Relaxed structures from a DFT study of Pt on Mg's site in MgO (Fm-3m)

They can include metastable forms, forms that only their symmetry keeps from distorting, and reference structures, such as a clean host or a free molecule. Many lattices were held, and may come from another functional.

A supercell with the defect (31 Mg, 32 O and 1 Pt atoms, charge +2), relaxed in r2SCAN:
64
Lattice="0 8.3859 0 -8.3859 0 0 0 0 8.3859" pbc="T T T"
O -6.344 0.001 0
Mg -4.194 0.001 0
O -2.044 0.001 0
Pt -0.001 0 0
O -0.001 2.044 0
Mg -6.252 2.135 0
O -4.194 2.074 0
Mg -2.136 2.135 0
O -6.313 4.194 0
Mg -4.194 4.194 0
O -2.074 4.194 0
Mg -0.001 4.193 0
Mg -6.252 6.252 0
O -4.194 6.313 0
Mg -2.135 6.252 0
O -0.001 6.343 0
O -0.001 0.001 2.043
Mg -6.252 0.001 2.135
O -4.194 0.001 2.074
Mg -2.135 0.001 2.135
O -6.304 2.083 2.082
Mg -4.194 2.106 2.105
O -2.083 2.083 2.083
Mg -0.001 2.135 2.135
Mg -6.281 4.194 2.105
O -4.194 4.194 2.087
Mg -2.106 4.194 2.105
O -0.001 4.194 2.073
O -6.304 6.304 2.082
Mg -4.194 6.281 2.105
O -2.083 6.304 2.083
Mg -0.001 6.252 2.135
O -6.313 0.001 4.193
Mg -4.194 0.001 4.193
O -2.074 0.001 4.193
Mg -0.001 0.001 4.194
Mg -6.281 2.106 4.193
O -4.194 2.088 4.193
Mg -2.106 2.106 4.193
O -0.001 2.074 4.193
O -6.3 4.194 4.193
Mg -4.194 4.194 4.193
O -2.088 4.194 4.193
Mg -0.001 4.194 4.193
Mg -6.281 6.281 4.193
O -4.194 6.3 4.193
Mg -2.106 6.281 4.193
O -0.001 6.313 4.193
Mg -6.252 0.001 6.251
O -4.194 0.001 6.312
Mg -2.135 0.001 6.251
O -0.001 0.001 6.343
O -6.304 2.083 6.304
Mg -4.194 2.106 6.281
O -2.083 2.083 6.303
Mg -0.001 2.135 6.251
Mg -6.281 4.194 6.281
O -4.194 4.194 6.299
Mg -2.106 4.194 6.281
O -0.001 4.193 6.312
O -6.304 6.304 6.303
Mg -4.194 6.281 6.281
O -2.083 6.304 6.303
Mg -0.001 6.252 6.251

A supercell with the defect (107 Mg, 108 O and 1 Pt atoms, charge +2), relaxed in r2SCAN:
216
Lattice="0 12.5789 0 -12.5789 0 0 0 0 12.5789" pbc="T T T"
O -10.536 0 0
Mg -8.324 0 0
O -6.29 0 0
Mg -4.255 0 0
O -2.044 0 0
Pt 0 0 0
O 0 2.044 0
Mg -10.44 2.139 0
O -8.394 2.081 0
Mg -6.29 2.107 0
O -4.186 2.081 0
Mg -2.139 2.139 0
O -10.498 4.186 0
Mg -8.376 4.203 0
O -6.29 4.189 0
Mg -4.203 4.203 0
O -2.081 4.186 0
Mg 0 4.255 0
Mg -10.472 6.29 0
O -8.39 6.29 0
Mg -6.29 6.29 0
O -4.189 6.29 0
Mg -2.107 6.29 0
O 0 6.29 0
Mg 0 8.324 0
O -10.498 8.393 0
Mg -8.376 8.376 0
O -6.29 8.39 0
Mg -4.203 8.377 0
O -2.081 8.394 0
Mg -10.44 10.44 0
Mg -2.139 10.44 0
O -8.394 10.498 0
Mg -6.29 10.472 0
O -4.186 10.498 0
O 0 10.535 0
O 0 0 2.044
Mg -10.44 0 2.139
O -8.394 0 2.081
Mg -6.29 0 2.107
O -4.186 0 2.081
Mg -2.139 0 2.139
O -10.499 2.081 2.08
Mg -8.377 2.104 2.103
O -6.29 2.093 2.093
Mg -4.202 2.103 2.103
O -2.081 2.081 2.081
Mg 0 2.139 2.139
Mg -10.476 4.202 2.103
O -8.391 4.188 2.091
Mg -6.29 4.197 2.1
O -4.188 4.188 2.091
Mg -2.103 4.202 2.103
O 0 4.186 2.081
O -10.486 6.29 2.093
Mg -8.383 6.29 2.1
O -6.29 6.29 2.094
Mg -4.196 6.29 2.1
O -2.093 6.29 2.093
Mg 0 6.29 2.107
Mg -10.476 8.377 2.103
O -8.391 8.391 2.091
Mg -6.29 8.383 2.1
O -4.188 8.391 2.091
Mg -2.103 8.377 2.103
O 0 8.394 2.081
Mg 0 10.44 2.139
O -10.499 10.499 2.08
Mg -8.377 10.476 2.103
O -6.29 10.486 2.093
Mg -4.202 10.476 2.103
O -2.081 10.499 2.081
O -10.498 0 4.185
Mg -8.377 0 4.203
O -6.29 0 4.189
Mg -4.203 0 4.203
O -2.081 0 4.186
Mg -10.476 2.104 4.202
O -8.391 2.092 4.188
Mg -6.29 2.101 4.196
O -4.188 2.092 4.188
Mg -2.103 2.104 4.202
O 0 2.081 4.186
O -10.488 4.188 4.188
Mg -8.383 4.196 4.196
O -6.29 4.191 4.191
Mg -4.196 4.196 4.196
O -2.091 4.188 4.188
Mg 0 4.203 4.203
Mg -10.479 6.29 4.196
O -8.389 6.29 4.191
Mg -6.29 6.29 4.195
O -4.191 6.29 4.191
Mg -2.1 6.29 4.196
O 0 6.29 4.189
O -10.488 8.391 4.188
Mg -8.383 8.384 4.196
O -6.29 8.389 4.191
Mg -4.196 8.383 4.196
O -2.091 8.391 4.188
Mg 0 8.377 4.203
Mg -10.476 10.476 4.202
O -8.391 10.488 4.188
Mg -6.29 10.479 4.196
O -4.188 10.488 4.188
Mg -2.103 10.476 4.202
O 0 10.498 4.185
Mg 0 0 4.255
Mg -10.472 0 6.289
O -8.39 0 6.289
Mg -6.29 0 6.289
O -4.189 0 6.289
Mg -2.107 0 6.289
O 0 0 6.29
O -10.486 2.093 6.29
Mg -8.383 2.101 6.29
O -6.29 2.094 6.289
Mg -4.196 2.1 6.29
O -2.093 2.093 6.29
Mg 0 2.107 6.29
Mg -10.479 4.197 6.29
O -8.389 4.191 6.289
Mg -6.29 4.195 6.29
O -4.191 4.191 6.289
Mg -2.1 4.196 6.29
O 0 4.189 6.29
O -10.485 6.29 6.289
Mg -8.384 6.29 6.289
O -6.29 6.29 6.289
Mg -4.195 6.29 6.289
O -2.094 6.29 6.289
Mg 0 6.29 6.289
Mg -10.479 8.383 6.289
O -8.389 8.388 6.289
Mg -6.29 8.384 6.289
O -4.191 8.388 6.289
Mg -2.1 8.383 6.289
O 0 8.39 6.289
O -10.486 10.486 6.289
Mg -8.383 10.479 6.289
O -6.29 10.485 6.289
Mg -4.196 10.479 6.289
O -2.093 10.486 6.289
Mg 0 10.472 6.289
Mg 0 0 8.324
O -10.498 0 8.393
Mg -8.376 0 8.376
O -6.29 0 8.39
Mg -4.203 0 8.376
O -2.081 0 8.393
Mg -10.476 2.103 8.377
O -8.391 2.091 8.391
Mg -6.29 2.1 8.383
O -4.188 2.091 8.391
Mg -2.103 2.103 8.377
O 0 2.081 8.394
O -10.488 4.188 8.391
Mg -8.383 4.196 8.383
O -6.29 4.191 8.388
Mg -4.196 4.196 8.383
O -2.092 4.188 8.391
Mg 0 4.203 8.376
Mg -10.479 6.29 8.383
O -8.389 6.29 8.388
Mg -6.29 6.29 8.384
O -4.191 6.29 8.388
Mg -2.1 6.29 8.383
O 0 6.29 8.39
O -10.488 8.391 8.391
Mg -8.383 8.383 8.383
O -6.29 8.388 8.388
Mg -4.196 8.383 8.383
O -2.091 8.391 8.391
Mg 0 8.376 8.376
Mg -10.476 10.476 8.377
O -8.391 10.488 8.391
Mg -6.29 10.479 8.382
O -4.188 10.488 8.391
Mg -2.103 10.476 8.377
O 0 10.498 8.393
Mg -10.44 0 10.44
Mg -2.139 0 10.44
Mg 0 2.139 10.44
Mg 0 10.44 10.44
O -8.394 0 10.498
Mg -6.29 0 10.472
O -4.186 0 10.497
O 0 0 10.535
O -10.499 2.081 10.499
Mg -8.377 2.103 10.476
O -6.29 2.093 10.486
Mg -4.202 2.103 10.476
O -2.081 2.081 10.498
Mg -10.476 4.202 10.476
O -8.391 4.188 10.488
Mg -6.29 4.196 10.479
O -4.188 4.188 10.488
Mg -2.103 4.202 10.476
O 0 4.185 10.498
O -10.486 6.29 10.486
Mg -8.383 6.29 10.479
O -6.29 6.29 10.485
Mg -4.196 6.29 10.479
O -2.093 6.29 10.486
Mg 0 6.289 10.472
Mg -10.476 8.377 10.476
O -8.391 8.391 10.488
Mg -6.29 8.383 10.478
O -4.188 8.391 10.487
Mg -2.103 8.377 10.475
O 0 8.394 10.497
O -10.499 10.498 10.498
Mg -8.377 10.476 10.476
O -6.29 10.486 10.486
Mg -4.202 10.476 10.475
O -2.081 10.499 10.498

A supercell with the defect (31 Mg, 32 O and 1 Pt atoms, charge +2), relaxed in HSE06 with r2SCAN's correction to the forces for the k-mesh:
64
Lattice="0 8.3936 0 -8.3936 0 0 0 0 8.3936" pbc="T T T"
O -6.367 0.001 0
Mg -4.198 0.001 0
O -2.028 0 0
Pt -0.001 0.001 0
O -0.001 2.028 0
Mg -6.257 2.138 0
O -4.198 2.075 0
Mg -2.138 2.137 0
O -6.32 4.197 0
Mg -4.198 4.197 0
O -2.075 4.197 0
Mg -0.001 4.197 0
Mg -6.258 6.257 0
O -4.198 6.321 0
Mg -2.138 6.257 0
O -0.001 6.367 0
O -0.001 0 2.027
Mg -6.258 0.001 2.137
O -4.198 0.001 2.074
Mg -2.138 0.001 2.137
O -6.309 2.086 2.085
Mg -4.197 2.108 2.107
O -2.086 2.086 2.085
Mg -0.001 2.138 2.137
Mg -6.287 4.197 2.107
O -4.198 4.197 2.088
Mg -2.108 4.197 2.107
O -0.001 4.197 2.074
O -6.309 6.309 2.085
Mg -4.198 6.287 2.107
O -2.086 6.309 2.085
Mg -0.001 6.257 2.137
O -6.32 0.001 4.197
Mg -4.198 0.001 4.197
O -2.075 0.001 4.197
Mg -0.001 0.001 4.197
Mg -6.287 2.108 4.197
O -4.197 2.089 4.197
Mg -2.108 2.108 4.197
O -0.001 2.075 4.197
O -6.306 4.198 4.197
Mg -4.198 4.197 4.197
O -2.089 4.197 4.197
Mg -0.001 4.197 4.197
Mg -6.287 6.287 4.197
O -4.198 6.306 4.197
Mg -2.108 6.287 4.197
O -0.001 6.321 4.197
Mg -6.257 0.001 6.257
O -4.198 0.001 6.32
Mg -2.138 0.001 6.257
O -6.309 2.086 6.309
Mg -4.197 2.108 6.286
O -2.086 2.086 6.309
Mg -0.001 2.138 6.257
Mg -6.287 4.197 6.286
O -4.198 4.197 6.305
Mg -2.108 4.197 6.286
O -0.001 4.197 6.32
O -6.309 6.309 6.309
Mg -4.198 6.287 6.286
O -2.086 6.309 6.309
Mg -0.001 6.257 6.257
O -0.001 0.001 6.366

A supercell with the defect (31 Mg, 32 O and 1 Pt atoms, charge +2), relaxed in PBEsol with r2SCAN's correction to the forces for the k-mesh:
64
Lattice="0 8.4158 0 -8.4158 0 0 0 0 8.4158" pbc="T T T"
O -6.378 0 0
Mg -4.209 0.001 0
O -2.039 0.001 0
Pt -0.001 0.001 0
O -0.001 2.039 0
Mg -6.276 2.141 0
O -4.209 2.08 0
Mg -2.141 2.141 0
O -6.337 4.208 0
Mg -4.209 4.209 0
O -2.08 4.209 0
Mg -0.001 4.208 0
Mg -6.276 6.276 0
O -4.209 6.338 0
Mg -2.141 6.276 0
O -0.001 6.378 0
O -0.001 0.001 2.039
Mg -6.276 0.001 2.141
O -4.209 0.001 2.079
Mg -2.141 0.001 2.141
O -6.326 2.091 2.09
Mg -4.209 2.113 2.113
O -2.091 2.091 2.091
Mg -0.001 2.141 2.141
Mg -6.304 4.209 2.113
O -4.209 4.209 2.094
Mg -2.113 4.209 2.113
O -0.001 4.209 2.079
O -6.326 6.326 2.091
Mg -4.209 6.304 2.113
O -2.091 6.326 2.09
Mg -0.001 6.276 2.141
O -6.337 0.001 4.208
Mg -4.209 0.001 4.208
O -2.08 0.001 4.208
Mg -0.001 0.001 4.208
Mg -6.304 2.113 4.208
O -4.209 2.095 4.208
Mg -2.113 2.113 4.208
O -0.001 2.08 4.208
O -6.323 4.209 4.208
Mg -4.209 4.209 4.208
O -2.095 4.209 4.208
Mg -0.001 4.209 4.208
Mg -6.304 6.304 4.208
O -4.209 6.323 4.208
Mg -2.113 6.304 4.208
O -0.001 6.338 4.208
Mg -6.276 0.001 6.275
O -4.209 0.001 6.337
Mg -2.141 0.001 6.275
O -6.326 2.091 6.325
Mg -4.209 2.113 6.303
O -2.091 2.091 6.325
Mg -0.001 2.141 6.275
Mg -6.304 4.209 6.303
O -4.209 4.209 6.322
Mg -2.113 4.209 6.303
O -0.001 4.208 6.337
O -6.326 6.326 6.325
Mg -4.209 6.304 6.303
O -2.091 6.326 6.325
Mg -0.001 6.276 6.275
O -0.001 0 6.377
